Relaxed structures: SiO2

Films of SiO2 with (001) faces were cut to different thicknesses. Each has the bulk's composition, and bare surfaces. The in-plane lattice was held at the bulk's, and all atoms relaxed.

The (001) surface of SiO2 (P41212), 5.3 Å film, relaxed in PBEsol (VASP):
9
Lattice="5.0468 0 0 0 5.0468 0 0 0 17.5569" pbc="T T F"
O 1.608 3.521 7.017
Si 3.039 3.367 7.532
O 3.835 1.962 7.574
O 3.998 4.465 8.185
Si 4.138 0.909 8.778
O 0.582 1.049 9.371
O 3.084 1.212 9.983
Si 1.68 2.008 10.025
O 1.526 3.439 10.54

The (001) surface of SiO2 (P41212), 7.0 Å film, relaxed in PBEsol (VASP):
12
Lattice="5.0468 0 0 0 5.0468 0 0 0 19.317" pbc="T T F"
O 1.892 3.934 6.604
Si 3.167 3.56 7.351
O 3.753 2.076 7.581
O 4.092 4.558 8.226
Si 4.152 1.044 8.769
O 0.609 1.313 9.296
O 3.132 1.211 10.021
Si 1.629 1.479 10.548
O 1.568 3.012 11.091
O 1.229 0.447 11.736
Si 0.643 4.01 11.966
O 4.415 3.636 12.713

The (001) surface of SiO2 (P41212), 8.8 Å film, relaxed in PBEsol (VASP):
15
Lattice="5.0468 0 0 0 5.0468 0 0 0 21.0772" pbc="T T F"
O 1.782 3.901 6.584
Si 3.064 3.576 7.342
O 3.717 2.117 7.56
O 3.925 4.6 8.247
Si 4.066 1.086 8.765
O 0.534 1.274 9.297
O 3.061 1.356 10.016
Si 1.536 1.536 10.539
O 1.356 3.061 11.061
O 1.274 0.534 11.781
Si 1.086 4.066 12.312
O 4.6 3.925 12.83
O 2.117 3.717 13.518
Si 3.576 3.064 13.736
O 3.901 1.782 14.494

The (001) surface of SiO2 (P41212), 10.6 Å film, relaxed in PBEsol (VASP):
18
Lattice="5.0468 0 0 0 5.0468 0 0 0 22.8373" pbc="T T F"
O 1.75 3.896 6.57
Si 3.019 3.529 7.33
O 3.605 2.047 7.574
O 3.935 4.53 8.209
Si 4.004 1.011 8.758
O 0.458 1.279 9.291
O 2.984 1.183 10.014
Si 1.476 1.464 10.534
O 1.402 2.992 11.074
O 1.121 0.468 11.763
Si 1.047 3.987 12.303
O 4.586 3.706 12.823
O 2.065 3.803 13.546
Si 3.567 3.535 14.079
O 3.635 2.007 14.628
O 3.965 4.571 15.264
Si 4.551 1.006 15.508
O 0.774 1.372 16.267
